Relaxed structures: SrSnO3

The amount of Cl in SrSnO3 was varied, by putting it in place of one O atom (4-fold site) in cells of 20 and 10 atoms. In each cell the atoms and the lattice relaxed.

Cl substituting for O (4-fold site) in SrSnO3 (Imma), 8.33% Cl, relaxed in PBEsol (VASP):
20
Lattice="6.0053 0 0.1957 -0.1981 0 -5.9674 0 8.1113 0" pbc="T T T"
Sn 2.81 8.097 -5.867
O 2.952 6.062 -5.37
O 1.353 0.266 -4.427
O 1.353 3.692 -4.427
O 4.355 0.291 -4.329
Cl 4.355 3.556 -4.329
O 5.759 6.062 -3.287
Sr 2.683 1.763 -2.886
Sr 3.071 6.183 -2.852
Sn 0.089 4.118 -2.811
Sn 5.901 8.097 -2.791
O 0.138 2.065 -2.448
O 1.452 4.71 -1.443
O 1.452 7.822 -1.443
O 4.454 4.474 -1.345
O 4.454 7.84 -1.345
O 2.766 2.065 -0.438
Sn 2.815 4.118 -0.075
Sr 0.22 1.763 0
Sr 5.838 6.183 0.162

Cl substituting for O (4-fold site) in SrSnO3 (Imma), 16.7% Cl, relaxed in PBEsol (VASP):
10
Lattice="-6.3537 0 -0.3856 -3.3719 4.0713 -3.2512 2.9819 -4.0713 -2.8655" pbc="T T T"
Sn -3.356 0.076 -6.129
O -5.058 0.4 -4.877
O -1.881 0.484 -4.684
O -0.473 -2.024 -3.677
Sr -3.779 1.935 -3.313
Sr -2.964 -2.136 -3.19
Sn -0.406 0.076 -3.239
O -6.271 2.047 -2.825
Cl -4.863 -0.48 -1.818
O -1.686 -0.378 -1.626
